Computed properties of NbMoB (P3m1)

This crystal was built from NbMoN (P3m1; itself made from Nb2N by substitution) by replacing N by B.

We optimised the atoms and lattice with plane-wave r2SCAN in our DFT code, keeping the symmetry. For comparison we relaxed it with PBEsol (our DFT code).

Computing times, on virtual CPUs of a shared Intel Xeon (Granite Rapids) server
Method | k-points | One run
r2SCAN (our DFT code) | 13×13×8 | 46 s on 1 CPU
r2SCAN (VASP) | 13×13×8 | not given
PBEsol (our DFT code) | 13×13×8 | 26 s on 1 CPU
r2SCAN+rVV10 (our DFT code) | 13×13×8 | 18 s on 1 CPU
One run is the wall time to compute the 3-atom cell from scratch, at fixed geometry with those k-points, plus any analysis of its bands, orbitals and charges, which differs between methods.

The plasma energy is the unscreened one, from the bands' slopes on the Fermi surface, which was sampled on a fine grid of its own, and not on the k-mesh. It is not the plasmon's energy, which is shifted by transitions between bands. Among metals that have been measured, Drude fits to optical data mostly come within 10% of such values for simple and noble metals. They are up to about 40% lower for transition metals and their compounds, and lower still for strongly correlated ones. The mean over directions is a root mean square. The product ρλ of resistivity and mean free path follows from the Fermi surface alone, which was sampled on a fine grid of its own, and not on the k-mesh. It assumes one mean free path λ for all electrons, and gives neither ρ nor λ by itself. The smaller it is, the less resistivity a thin film's or wire's surfaces add. As a guide to real films it is rough: among metals that have been measured, fits to resistivity against thickness match it for some, and are larger for most, at times tenfold. The mean over directions is a harmonic one.

The crystal is trigonal (P3m1). Its primitive cell in POSCAR format:
NbMoB
1.0
3.1192 0 0
-1.5596 2.7013 0
0 0 4.8946
B Nb Mo
1 1 1
Direct
0 0 0.4903
0.3333 0.6667 0.768
0.6667 0.3333 0.2417

Formation energy (eV/atom): r2SCAN gives −0.286, PBEsol gives −0.266
Volume per atom (Å³): r2SCAN gives 13.75, PBEsol gives 13.44
Drude plasma energy (mean over directions), in eV: r2SCAN gives 3.49, PBEsol gives 3.95
Resistivity times mean free path, ρλ (mean over directions), in 10⁻¹⁶ Ω m²: r2SCAN gives 12.20, PBEsol gives 10.68

It has no band gap in r2SCAN, and the states at the Fermi level are mainly Mo d and Nb d.

At 0 K, PBEsol finds it unstable against strain.